Tetragonal Hf2CO from first principles

Hf2CO was built from Hf2CN (I41/amd; itself made from HfN by substitution) by replacing N by O.

How was it computed?
The geometry is from r2SCAN (our DFT code, 500 eV cutoff) under symmetry constraints. Values from PBEsol (our DFT code) follow a separate relaxation.

Computing times, on virtual CPUs of a shared AMD EPYC server
Method | k-points | One run
r2SCAN (our DFT code) | 10×10×10 | 1.7 min on 1 CPU
PBEsol (our DFT code) | 10×10×10 | 57 s on 1 CPU
TM (VASP) | 10×10×10 | not given
LAK (VASP) | 10×10×10 | not given
HSE06 (our DFT code) | 8×8×8 | 76 s on 8 CPUs
HSE12s+SOC (our DFT code) | 8×8×8 | 6.1 min on 16 CPUs
One run is the wall time to compute the 8-atom cell from scratch, at fixed geometry with those k-points, plus any analysis of its bands, orbitals and charges, which differs between methods.

The formation energy's elemental references include diamond-cubic C. The resistivity is only the part that phonons cause in a perfect, ordered crystal, by the Boltzmann equation with harmonic phonons and no thermal expansion. In tests, half of 74 compounds measured 1.1 to 2 times r2SCAN's value, or 1.2 to 2.1 times PBEsol's, in part from their defects. A quarter measured more, carbides often several times as much, and a few about a third less than was computed. Oxides are less sure: in IrO₂, both functionals give only about a quarter of a clean crystal's value. Spin-orbit coupling is left out, and can matter with Hf: in tests with Ta, W, Re, Ir and Pt, leaving it out put the resistivity 4 to 36% low. The mean over directions is the inverse of the mean conductivity, and is near a polycrystal's value.

Where are the atoms?
The crystal is tetragonal, I41/amd (No. 141, origin choice 1), with a = 4.565 Å, c = 9.339 Å. Its sites are C 4b (0, 0, 1/2); O 4a (0, 0, 0); Hf 8e (0, 0, 0.264).

What is known of its stability?
At 0 K, r2SCAN finds no imaginary vibration in a supercell of 512 atoms.

What does the calculation predict?
Formation energy (eV/atom): r2SCAN gives −1.879, PBEsol gives −1.793
Volume per atom (Å³): r2SCAN gives 12.17, PBEsol gives 11.93
Resistivity from phonons at 300 K (mean over directions), in μΩ cm: r2SCAN gives 22.1, PBEsol gives 17.1
Bulk modulus (GPa): PBEsol gives 231

It has no band gap in r2SCAN, and the states at the Fermi level are mainly Hf d. It has none in HSE06 or HSE12s+SOC either.